Relaxed structures: Rb2Sn2O3

Shear strain was applied to Rb2Sn2O3 between [1-100] and [0001]. The strain is the decrease of the right angle between them, in hundredths of a radian. Only the atoms relaxed in the strained cells.

Rb2Sn2O3 (R-3m), relaxed in PBEsol (VASP):
{"group": "R-3m", "cell": {"a": 6.114, "c": 14.866}, "sites": [["O", "9d", 0, 0.5, 0.5], ["Rb", "3a", 0, 0, 0], ["Rb", "3b", 0, 0, 0.5], ["Sn", "6c", 0, 0, 0.2376]]}

Rb2Sn2O3 (R-3m), relaxed in optB88-vdW (CP2K):
{"group": "R-3m", "cell": {"a": 6.251, "c": 14.962}, "sites": [["O", "9d", 0, 0.5, 0.5], ["Rb", "3a", 0, 0, 0], ["Rb", "3b", 0, 0, 0.5], ["Sn", "6c", 0, 0, 0.2383]]}

Rb2Sn2O3 (R-3m), +1.2% shear strain between [1-100] and [0001], relaxed in PBEsol (VASP):
{"group": "C2/m", "cell": {"a": 10.561, "b": 6.114, "c": 6.05, "beta": 124.78}, "sites": [["O", "2c", 0, 0, 0.5], ["O", "4e", 0.25, 0.25, 0], ["Rb", "2a", 0, 0, 0], ["Rb", "2d", 0, 0.5, 0.5], ["Sn", "4i", 0.2366, 0, 0.7603]]}

Rb2Sn2O3 (R-3m), +1.2% shear strain between [1-100] and [0001], relaxed in optB88-vdW (CP2K):
{"group": "C2/m", "cell": {"a": 10.648, "b": 6.251, "c": 6.121, "beta": 124.06}, "sites": [["O", "2c", 0, 0, 0.5], ["O", "4e", 0.25, 0.25, 0], ["Rb", "2a", 0, 0, 0], ["Rb", "2d", 0, 0.5, 0.5], ["Sn", "4i", 0.2373, 0, 0.7597]]}

Rb2Sn2O3 (R-3m), +2.4% shear strain between [1-100] and [0001], relaxed in PBEsol (VASP):
{"group": "C2/m", "cell": {"a": 10.591, "b": 6.114, "c": 6.015, "beta": 124.55}, "sites": [["O", "2c", 0, 0, 0.5], ["O", "4f", 0.25, 0.25, 0.5], ["Rb", "2a", 0, 0, 0], ["Rb", "2d", 0, 0.5, 0.5], ["Sn", "4i", 0.2355, 0, 0.7128]]}

Rb2Sn2O3 (R-3m), +2.4% shear strain between [1-100] and [0001], relaxed in optB88-vdW (CP2K):
{"group": "C2/m", "cell": {"a": 10.689, "b": 6.251, "c": 6.086, "beta": 123.91}, "sites": [["O", "2c", 0, 0, 0.5], ["O", "4e", 0.25, 0.25, 0], ["Rb", "2a", 0, 0, 0], ["Rb", "2d", 0, 0.5, 0.5], ["Sn", "4i", 0.2364, 0, 0.7578]]}

Rb2Sn2O3 (R-3m), +3.6% shear strain between [1-100] and [0001], relaxed in PBEsol (VASP):
{"group": "C2/m", "cell": {"a": 10.592, "b": 6.114, "c": 5.981, "beta": 124.09}, "sites": [["O", "2c", 0, 0, 0.5], ["O", "4f", 0.25, 0.25, 0.5], ["Rb", "2a", 0, 0, 0], ["Rb", "2d", 0, 0.5, 0.5], ["Sn", "4i", 0.2345, 0, 0.7128]]}

Rb2Sn2O3 (R-3m), +3.6% shear strain between [1-100] and [0001], relaxed in optB88-vdW (CP2K):
{"group": "C2/m", "cell": {"a": 10.73, "b": 6.251, "c": 6.051, "beta": 123.76}, "sites": [["O", "2c", 0, 0, 0.5], ["O", "4e", 0.25, 0.25, 0], ["Rb", "2a", 0, 0, 0], ["Rb", "2d", 0, 0.5, 0.5], ["Sn", "4i", 0.2354, 0, 0.7559]]}
